Crystal record: Y2H6P2NF3 (C2)

This crystal was built from Y2H6N3F3 (P3; itself made from LaH3O3 by substitution) by replacing 66.7% of the N by P in an ordered pattern.

Structure relaxed by PBE in a DFT program. Relaxed separately: the machine-learned potential PET-MAD-S 1.6.

Computing times, on virtual CPUs of a shared Intel Xeon (Granite Rapids) server
Method | k-points | One run
PBE | 5×5×5 | 94 s on 1 CPU
PET-MAD-S 1.6 | n/a | under 1 s on 1 CPU
One run is the wall time to compute the 14-atom cell from scratch, at fixed geometry with those k-points, plus any analysis of its bands, orbitals and charges, which differs between methods.

The cell's proportions changed by 23% as it relaxed. The formation energy's elemental references include orthorhombic P.

The crystal is monoclinic (C2). Its primitive cell in POSCAR format:
Y2H6P2NF3
1.0
6.6741 0 0
-3.3371 5.4607 -0.5646
0 -0.5555 5.7972
H P N F Y
6 2 1 3 2
Direct
0.8511 0.7505 0.5955
0.8795 0.1251 0.4619
0.2987 0.1007 0.5983
0.1006 0.2495 0.7713
0.198 0.8993 0.7684
0.7543 0.8749 0.9048
0.9879 0.3399 0.646
0.648 0.6601 0.7208
0.3431 0 0.6834
0.9962 0.5353 0.1845
0.4989 0 0.1834
0.4609 0.4647 0.1822
0.3409 0.6991 0.3915
0.6418 0.3009 0.9753

Y has 3 F at 2.22 to 2.24 and 1 N at 2.34 Å.

Property | PBE | PET-MAD-S 1.6
Band gap (eV) | 3.21 | n/a
Formation energy (eV/atom) | −1.417 | −1.530
Volume per atom (Å³) | 14.94 | 14.41
Mean static permittivity | 6.9 | n/a
Bulk modulus (GPa) | 35 | 29
Mean electronic permittivity | 3.20 | n/a
Shear modulus (GPa) | 15 | 13
Debye temperature from elasticity (K) | 332 | 301

In PBE the gap is nearly direct; the conduction edge is mainly Y d.

At 0 K, PBE finds no imaginary vibration at the zone centre.